Relaxed structures: CaAu2GeS2Se2

In CaAu2GeS2Se2, a fraction x of the Au atoms was replaced by Ag. Every composition used one cell of 16 atoms with 4 of these sites, and the atoms and the lattice relaxed.

CaAu2GeS2Se2 (C2), relaxed in HSE06 (VASP):
{"group": "C2", "cell": {"a": 11.231, "b": 7.139, "c": 6.429, "beta": 123.71}, "sites": [["Au", "2b", 0, 0.2897, 0.5], ["Au", "2b", 0, 0.7163, 0.5], ["Ca", "2a", 0, 0.0005, 0], ["Ge", "2a", 0, 0.5128, 0], ["S", "4c", 0.1347, 0.7018, 0.3289], ["Se", "4c", 0.1533, 0.3124, 0.9539]]}

CaAu2GeS2Se2 (C2), relaxed in PBEsol (VASP):
{"group": "C2", "cell": {"a": 10.545, "b": 7.07, "c": 6.398, "beta": 126.04}, "sites": [["Au", "2b", 0, 0.2917, 0.5], ["Au", "2b", 0, 0.7137, 0.5], ["Ca", "2a", 0, 0.9997, 0], ["Ge", "2a", 0, 0.5138, 0], ["S", "4c", 0.1512, 0.7023, 0.348], ["Se", "4c", 0.1704, 0.3121, 0.9686]]}

Ca2AgAu3Ge2S4Se4 (P2), unstable to distortion according to a learned potential, relaxed in PBEsol (VASP) (doubtful: it relaxed to a cell whose proportions differ from the given one's by over 8%):
{"group": "P2", "cell": {"a": 6.503, "b": 7.108, "c": 8.288, "beta": 93.0}, "sites": [["Ag", "1b", 0, 0.7978, 0.5], ["Au", "1b", 0, 0.2095, 0.5], ["Au", "1c", 0.5, 0.2961, 0], ["Au", "1c", 0.5, 0.7098, 0], ["Ca", "1a", 0, 0.9978, 0], ["Ca", "1d", 0.5, 0.4989, 0.5], ["Ge", "1a", 0, 0.5155, 0], ["Ge", "1d", 0.5, 0.0128, 0.5], ["S", "2e", 0.1924, 0.7014, 0.8458], ["S", "2e", 0.3063, 0.2009, 0.6522], ["Se", "2e", 0.2073, 0.3131, 0.1717], ["Se", "2e", 0.2993, 0.8132, 0.3251]]}

Ca2AgAu3Ge2S4Se4 (P2), unstable to distortion according to a learned potential, relaxed in r2SCAN (VASP):
{"group": "P2", "cell": {"a": 6.544, "b": 7.148, "c": 8.678, "beta": 92.77}, "sites": [["Ag", "1b", 0, 0.7973, 0.5], ["Au", "1b", 0, 0.2118, 0.5], ["Au", "1c", 0.5, 0.2943, 0], ["Au", "1c", 0.5, 0.7123, 0], ["Ca", "1a", 0, 0.9988, 0], ["Ca", "1d", 0.5, 0.4992, 0.5], ["Ge", "1a", 0, 0.5149, 0], ["Ge", "1d", 0.5, 0.0112, 0.5], ["S", "2e", 0.192, 0.7006, 0.8545], ["S", "2e", 0.3065, 0.1995, 0.6434], ["Se", "2e", 0.2061, 0.314, 0.1628], ["Se", "2e", 0.3021, 0.8136, 0.3334]]}

CaAgAuGeS2Se2 (C2), relaxed in HSE06 (VASP):
{"group": "C2", "cell": {"a": 10.431, "b": 7.197, "c": 6.66, "beta": 124.51}, "sites": [["Ag", "2b", 0, 0.2973, 0.5], ["Au", "2b", 0, 0.7087, 0.5], ["Ca", "2a", 0, 0.9984, 0], ["Ge", "2a", 0, 0.5132, 0], ["S", "4c", 0.1402, 0.7001, 0.3272], ["Se", "4c", 0.164, 0.315, 0.9606]]}

CaAgAuGeS2Se2 (C2), relaxed in PBEsol (VASP):
{"group": "C2", "cell": {"a": 9.863, "b": 7.172, "c": 6.647, "beta": 126.67}, "sites": [["Ag", "2b", 0, 0.2996, 0.5], ["Au", "2b", 0, 0.7021, 0.5], ["Ca", "2a", 0, 0.9977, 0], ["Ge", "2a", 0, 0.516, 0], ["S", "4c", 0.1568, 0.7, 0.3449], ["Se", "4c", 0.1781, 0.3161, 0.9711]]}

CaAgAuGeS2Se2 (C2), relaxed in r2SCAN (VASP):
{"group": "C2", "cell": {"a": 10.181, "b": 7.203, "c": 6.69, "beta": 125.69}, "sites": [["Ag", "2b", 0, 0.2998, 0.5], ["Au", "2b", 0, 0.7051, 0.5], ["Ca", "2a", 0, 0.9979, 0], ["Ge", "2a", 0, 0.5142, 0], ["S", "4c", 0.1478, 0.699, 0.336], ["Se", "4c", 0.1702, 0.3164, 0.9658]]}

Ca2Ag3AuGe2S4Se4 (P2), unstable to distortion according to a learned potential, relaxed in PBEsol (VASP) (doubtful: it relaxed to a cell whose proportions differ from the given one's by over 8%):
{"group": "P2", "cell": {"a": 6.803, "b": 7.264, "c": 7.426, "beta": 93.83}, "sites": [["Ag", "1b", 0, 0.7866, 0.5], ["Ag", "1c", 0.5, 0.3046, 0], ["Ag", "1c", 0.5, 0.704, 0], ["Au", "1b", 0, 0.1854, 0.5], ["Ca", "1a", 0, 0.9986, 0], ["Ca", "1d", 0.5, 0.5004, 0.5], ["Ge", "1a", 0, 0.522, 0], ["Ge", "1d", 0.5, 0.0165, 0.5], ["S", "2e", 0.1813, 0.6971, 0.8255], ["S", "2e", 0.3056, 0.1957, 0.6623], ["Se", "2e", 0.2047, 0.3238, 0.1828], ["Se", "2e", 0.3047, 0.8221, 0.3079]]}

Ca2Ag3AuGe2S4Se4 (P2), unstable to distortion according to a learned potential, relaxed in r2SCAN (VASP):
{"group": "P2", "cell": {"a": 6.807, "b": 7.254, "c": 7.878, "beta": 93.61}, "sites": [["Ag", "1b", 0, 0.7915, 0.5], ["Ag", "1c", 0.5, 0.3035, 0], ["Ag", "1c", 0.5, 0.7074, 0], ["Au", "1b", 0, 0.1933, 0.5], ["Ca", "1a", 0, 0.9987, 0], ["Ca", "1d", 0.5, 0.4982, 0.5], ["Ge", "1a", 0, 0.5206, 0], ["Ge", "1d", 0.5, 0.0131, 0.5], ["S", "2e", 0.1815, 0.6985, 0.8383], ["S", "2e", 0.3061, 0.1953, 0.6517], ["Se", "2e", 0.2028, 0.3222, 0.1725], ["Se", "2e", 0.3054, 0.8186, 0.3199]]}

CaAg2GeS2Se2 (C2), relaxed in HSE06 (VASP):
{"group": "C2", "cell": {"a": 10.271, "b": 7.27, "c": 6.902, "beta": 131.33}, "sites": [["Ag", "2b", 0, 0.2893, 0.5], ["Ag", "2b", 0, 0.7069, 0.5], ["Ca", "2a", 0, 0.9987, 0], ["Ge", "2a", 0, 0.5175, 0], ["S", "4c", 0.1613, 0.6956, 0.3478], ["Se", "4c", 0.1763, 0.3221, 0.9848]]}

CaAg2GeS2Se2 (C2), relaxed in PBEsol (VASP):
{"group": "C2", "cell": {"a": 9.85, "b": 7.302, "c": 6.907, "beta": 133.77}, "sites": [["Ag", "2b", 0, 0.2878, 0.5], ["Ag", "2b", 0, 0.6888, 0.5], ["Ca", "2a", 0, 0.0029, 0], ["Ge", "2a", 0, 0.5205, 0], ["S", "4c", 0.1791, 0.6946, 0.3677], ["Se", "4c", 0.1938, 0.3292, 0]]}

CaAg2GeS2Se2 (C2), relaxed in r2SCAN (VASP):
{"group": "C2", "cell": {"a": 10.136, "b": 7.308, "c": 6.947, "beta": 132.83}, "sites": [["Ag", "2b", 0, 0.293, 0.5], ["Ag", "2b", 0, 0.6975, 0.5], ["Ca", "2a", 0, 0.0002, 0], ["Ge", "2a", 0, 0.5184, 0], ["S", "4c", 0.17, 0.6935, 0.3573], ["Se", "4c", 0.1838, 0.3258, 0.9928]]}
